Crystal record: Be8MnZn4 (I4/mmm)

The starting structure is that of Be12Mo (I4/mmm), with Mo replaced by Mn, and the Be on one of its sites replaced by Zn.

Method
VASP relaxed the atoms and the lattice in PBE, with PBE PAW potentials (Be, Mn_pv, Zn), a 520 eV cutoff, Gaussian smearing of 0.1 eV and 7×7×7 k-points along the computed cell's own vectors. The spins are collinear and spin–orbit coupling is left out, so no moment has an orbital part. An atom's moment is the part within a sphere round it, so the atoms' moments needn't add up to the cell's. In a test, such moments on V to Ni lay typically 0.2 to 0.4 μB from measured ordered moments. In a test, a search of spin orders like the one below ended with antiparallel spins for three in four known antiferromagnets, and with parallel ones for seven in eight ferromagnets.

Computing times, on virtual CPUs of a shared server
Method | k-points | Work | Runs | Total CPU time
PBE (VASP) | 7×7×7 | 1 cell of 13 atoms, relaxed | 6 | 2.8 h
A total includes any relaxation, mostly from another method's geometry, and further runs for band edges, spin states, other properties or references, whose cells and meshes can differ.

The PBE formation energy is against the pure elements, each relaxed by the same method, and has no fitted corrections. In a test on known compounds, such values lay typically 0.05 eV per atom from measured enthalpies, and over 0.18 in one case of ten.

Results
Net spin moment of the 13-atom cell: PBE gives 2.52 μB
Formation energy: PBE gives 0.129 eV/atom
Volume: PBE gives 10.56 Å³ per atom

In PBE the state given has parallel spins, and no gap or one of under 0.1 eV. Its spins started with sizes of 4 μB on Mn. The crystal was first relaxed from a start with parallel spins, and two other patterns of signs were then tried at that geometry. The first state is the one given. The nearest other had antiparallel spins that cancel, and lay 69 meV per atom of Mn above it. An order that wasn't tried may lie lower. The relaxation kept the symmetry of the atoms and their starting spins. Any distortions of under 0.02 Å were then averaged out.

As the formation energy is positive, the crystal is unstable against its elements in this method.

Structure
The crystal is tetragonal, I4/mmm (No. 139), with a = 7.804 Å, c = 4.509 Å. These and the sites are of the conventional cell, and the computed one has 13 atoms.

Element | Site | Position | Spin moment in PBE (μB)
Be | 8f | 1/4, 1/4, 1/4 | −0.02
Be | 8i | 0, 0.3398, 0 | −0.04
Mn | 2a | 0, 0, 0 | 3.05
Zn | 8j | 0, 0.2315, 1/2 | −0.04